Co3CuSn4 (P3m1)

This crystal was derived from Co3CuIn4 (P3m1; itself made from In by substitution) by replacing In by Sn.

How was it computed?
r2SCAN+rVV10: meta-GGA DFT (our DFT code), gave the structure
HSE06: hybrid DFT (our DFT code), at the r2SCAN+rVV10 geometry

Computing times, on virtual CPUs of a shared AMD EPYC server
Method | k-points | One run
r2SCAN+rVV10 (our DFT code) | 15×15×2 | 2.7 min on 2 CPUs
r2SCAN+rVV10 (VASP) | 15×15×2 | not given
r2SCAN+rVV10 (our DFT code, second run) | 15×15×2 | 2.8 min on 1 CPU
MS-B86bl (VASP) | 15×15×2 | not given
HSE06 (our DFT code) | 12×12×2 | 89 s on 16 CPUs
HISS (our DFT code) | 12×12×2 | 99 s on 16 CPUs
PBEsol+DMFT (w2dynamics) | 10×10×4 | not given
One run is the wall time to compute the 8-atom cell from scratch, at fixed geometry with those k-points, plus any analysis of its bands, orbitals and charges, which differs between methods. DMFT's k-points and times are for primitive cells, which can have fewer atoms, and one run covers its bands and all the iterations of its loop.

The cell's proportions changed by 80% as it relaxed. A machine-learned potential finds that this structure, once disturbed, distorts and gains at least 160 meV per atom. r2SCAN+rVV10 tends to overstate a metal's moments. HSE06 tends to make a metal's bands too wide and its moments too large, so a GGA is often nearer to measurement. The density of states is a broadened average over interpolated bands, and can be 20% or more from the value at the Fermi level itself. Bulk Co3CuSn4 was computed with parallel spins. At its relaxed geometry under rVV10, one antiparallel start ends within 15 meV per magnetic atom, so the true order is left open. That test may not hold for r2SCAN+rVV10, which finds much larger moments.

Where are the atoms?
The crystal is trigonal (P3m1). Its primitive cell in JSON:
{"lattice_angstrom": [[3.9194, 0.0, 0.0], [-1.9597, 3.3943, 0.0], [0.0, 0.0, 11.6665]], "species": ["Co", "Co", "Co", "Cu", "Sn", "Sn", "Sn", "Sn"], "fractional": [[0.6667, 0.3333, 0.4368], [0.0, 0.0, 0.7395], [0.6667, 0.3333, 0.7882], [0.0, 0.0, 0.5231], [0.0, 0.0, 0.9516], [0.3333, 0.6667, 0.1238], [0.0, 0.0, 0.3048], [0.3333, 0.6667, 0.6322]]}

What is known of its stability?
In r2SCAN+rVV10 it is unstable against its elements.

What does the calculation predict?
Property | r2SCAN+rVV10 | HSE06
Formation energy (eV/atom) | 0.342 | n/a
Spin moment per atom (μB) | 0.64 | 0.71
Volume per atom (Å³) | 19.40 | n/a
Density of states at E_F (states/eV per atom) | 0.65 | 0.41

It has no band gap in r2SCAN+rVV10, and the states at the Fermi level are mainly Co d and Sn p. It has none in HSE06 or HISS either. Local-orbital LDA in the program SIESTA disagrees on the density of states at E_F, giving 1.15 states/eV per atom. OptB86b-vdW in the program VASP disagrees on the density of states at E_F, giving 1.08 states/eV per atom. Dynamical mean-field theory (PBEsol+DMFT in w2dynamics; U = 7.3 eV and J = 0.88 eV on Co d) describes the paramagnet at 600 K. Such results depend on U and J. The paramagnet is a metal whose quasiparticles are damped, so its mass enhancement is rough. It has a mass enhancement of 3.4 and unscreened d moments of up to 1.3 μB.